Tetragonal Zr4NS from first principles

The starting structure is a calculated one from the Alexandria database (agm003750591).

r2SCAN: meta-GGA DFT (our DFT code), gave the structure
HSE06: hybrid DFT (our DFT code), at the r2SCAN geometry
PBEsol: plane-wave DFT (our DFT code), relaxed for itself

Computing times, on virtual CPUs of a shared AMD EPYC server
Method | k-points | One run
r2SCAN (our DFT code) | 6×6×6 | 90 s on 1 CPU
r2SCAN (VASP) | 6×6×6 | not given
PBEsol (our DFT code) | 6×6×6 | 44 s on 1 CPU
r2SCAN-L (VASP) | 6×6×6 | not given
r2SCAN+SOC (our DFT code) | 6×6×6 | 2.1 min on 2 CPUs
HSE06 (our DFT code) | 6×6×6 | 96 s on 8 CPUs
HISS (our DFT code) | 6×6×6 | 93 s on 8 CPUs
One run is the wall time to compute the 12-atom cell from scratch, at fixed geometry with those k-points, plus any analysis of its bands, orbitals and charges, which differs between methods.

The formation energy's elemental references include the S8 molecule. HSE06 tends to make a metal's bands too wide and its moments too large, so a GGA is often nearer to measurement. The density of states is a broadened average over interpolated bands, and can be 20% or more from the value at the Fermi level itself.

The crystal is tetragonal (I41md). Its primitive cell in fractional coordinates:
a, b, c = 6.64, 6.64, 6.64 Å; α, β, γ = 106.17°, 106.17°, 116.29°
N 0.9873 0.9873 0
N 0.7373 0.2373 0.5
S 0.4669 0.4669 0
S 0.2169 0.7169 0.5
Zr 0.9453 0.7504 0.1949
Zr 0.5004 0.8055 0.3051
Zr 0.5555 0.7504 0.8051
Zr 0.5004 0.1953 0.6949
Zr 0.4174 0.2063 0.2111
Zr 0.9563 0.2452 0.2889
Zr 0.9952 0.2063 0.7889
Zr 0.9563 0.6674 0.7111

Formation energy (eV/atom): r2SCAN gives −1.241, PBEsol gives −1.218
Volume per atom (Å³): r2SCAN gives 18.58, PBEsol gives 18.07
Density of states within 0.4 eV of E_F (states/eV per atom): r2SCAN gives 0.49, HSE06 gives 0.42, PBEsol gives 0.52
Highest phonon at Γ (cm⁻¹): PBEsol gives 510

It has no band gap in r2SCAN, and the states at the Fermi level are mainly Zr d. It has none in HSE06 or HISS either. The machine-learned potential MACE-MPA-0 disagrees on the highest TO phonon at Γ, giving 377 cm⁻¹.

At 0 K, PBEsol finds it unstable, with imaginary vibration at the zone centre (down to 39i cm⁻¹).